Relaxed structures: Co2ZrSi2

In Co2ZrSi2, one Zr atom in 5 was replaced by Na or V. All runs used one cell of 25 atoms, in which the atoms and the lattice relaxed.

Co2ZrSi2 (I4/mmm), relaxed in optPBE-vdW (VASP):
{"group": "I4/mmm", "cell": {"a": 3.757, "c": 9.686}, "sites": [["Co", "4d", 0, 0.5, 0.25], ["Si", "4e", 0, 0, 0.3781], ["Zr", "2a", 0, 0, 0]]}

Co2ZrSi2 (I4/mmm), relaxed in HSE12s (our DFT code):
{"group": "I4/mmm", "cell": {"a": 3.709, "c": 9.455}, "sites": [["Co", "4d", 0, 0.5, 0.25], ["Si", "4e", 0, 0, 0.3748], ["Zr", "2a", 0, 0, 0]]}

Na substituting for Zr in Co2ZrSi2 (I4/mmm), 1 in 5, relaxed in r2SCAN (our DFT code):
{"group": "I4/m", "cell": {"a": 8.359, "c": 9.594}, "sites": [["Co", "4d", 0, 0.5, 0.25], ["Co", "16i", 0.1004, 0.2015, 0.2501], ["Na", "2a", 0, 0, 0], ["Si", "4e", 0, 0, 0.376], ["Si", "16i", 0.1001, 0.6997, 0.1242], ["Zr", "8h", 0.1008, 0.7006, 0.5]]}

Na substituting for Zr in Co2ZrSi2 (I4/mmm), 1 in 5, relaxed in PBEsol (our DFT code):
{"group": "I4/m", "cell": {"a": 8.321, "c": 9.582}, "sites": [["Co", "4d", 0, 0.5, 0.25], ["Co", "16i", 0.1002, 0.2014, 0.25], ["Na", "2a", 0, 0, 0], ["Si", "4e", 0, 0, 0.3768], ["Si", "16i", 0.1004, 0.6994, 0.1236], ["Zr", "8h", 0.1004, 0.7004, 0.5]]}

Na substituting for Zr in Co2ZrSi2 (I4/mmm), 1 in 5, relaxed in optPBE-vdW (VASP):
{"group": "I4/m", "cell": {"a": 8.444, "c": 9.68}, "sites": [["Co", "4d", 0, 0.5, 0.25], ["Co", "16i", 0.1002, 0.2015, 0.2499], ["Na", "2a", 0, 0, 0], ["Si", "4e", 0, 0, 0.377], ["Si", "16i", 0.1004, 0.6993, 0.1232], ["Zr", "8h", 0.101, 0.7004, 0.5]]}

Na substituting for Zr in Co2ZrSi2 (I4/mmm), 1 in 5, relaxed in HSE06 (our DFT code):
{"group": "I4/m", "cell": {"a": 8.344, "c": 9.508}, "sites": [["Co", "4d", 0, 0.5, 0.25], ["Co", "16i", 0.1006, 0.2016, 0.2501], ["Na", "2a", 0, 0, 0], ["Si", "4e", 0, 0, 0.374], ["Si", "16i", 0.0998, 0.7001, 0.1259], ["Zr", "8h", 0.1004, 0.7011, 0.5]]}

Na substituting for Zr in Co2ZrSi2 (I4/mmm), 1 in 5, relaxed in HSE12s (our DFT code):
{"group": "I4/m", "cell": {"a": 8.356, "c": 9.415}, "sites": [["Co", "4d", 0, 0.5, 0.25], ["Co", "16i", 0.1008, 0.2017, 0.2505], ["Na", "2a", 0, 0, 0], ["Si", "4e", 0, 0, 0.3725], ["Si", "16i", 0.0993, 0.7005, 0.1271], ["Zr", "8h", 0.0998, 0.7014, 0.5]]}

V substituting for Zr in Co2ZrSi2 (I4/mmm), 1 in 5, spin-polarized, relaxed in r2SCAN (our DFT code):
{"group": "I4/m", "cell": {"a": 8.276, "c": 9.596}, "sites": [["Co", "4d", 0, 0.5, 0.25], ["Co", "16i", 0.0998, 0.1997, 0.2496], ["Si", "4e", 0, 0, 0.3778], ["Si", "16i", 0.0999, 0.7018, 0.1226], ["V", "2a", 0, 0, 0], ["Zr", "8h", 0.0991, 0.6991, 0.5]]}

V substituting for Zr in Co2ZrSi2 (I4/mmm), 1 in 5, spin-polarized, relaxed in PBEsol (our DFT code):
{"group": "I4/m", "cell": {"a": 8.217, "c": 9.591}, "sites": [["Co", "4d", 0, 0.5, 0.25], ["Co", "16i", 0.1, 0.1998, 0.2513], ["Si", "4e", 0, 0, 0.3789], ["Si", "16i", 0.0988, 0.7039, 0.1215], ["V", "2a", 0, 0, 0], ["Zr", "8h", 0.0979, 0.6983, 0.5]]}

V substituting for Zr in Co2ZrSi2 (I4/mmm), 1 in 5, spin-polarized, relaxed in optPBE-vdW (VASP):
{"group": "I4/m", "cell": {"a": 8.344, "c": 9.689}, "sites": [["Co", "4d", 0, 0.5, 0.25], ["Co", "16i", 0.0999, 0.1998, 0.2508], ["Si", "4e", 0, 0, 0.379], ["Si", "16i", 0.0991, 0.7033, 0.1213], ["V", "2a", 0, 0, 0], ["Zr", "8h", 0.0982, 0.6985, 0.5]]}

V substituting for Zr in Co2ZrSi2 (I4/mmm), 1 in 5, spin-polarized, relaxed in HSE12s (our DFT code) (doubtful):
{"group": "I4/m", "cell": {"a": 8.736, "c": 9.367}, "sites": [["Co", "4d", 0, 0.5, 0.25], ["Co", "16i", 0.0998, 0.1999, 0.2477], ["Si", "4e", 0, 0, 0.3757], ["Si", "16i", 0.101, 0.7006, 0.1239], ["V", "2a", 0, 0, 0], ["Zr", "8h", 0.0957, 0.7022, 0.5]]}
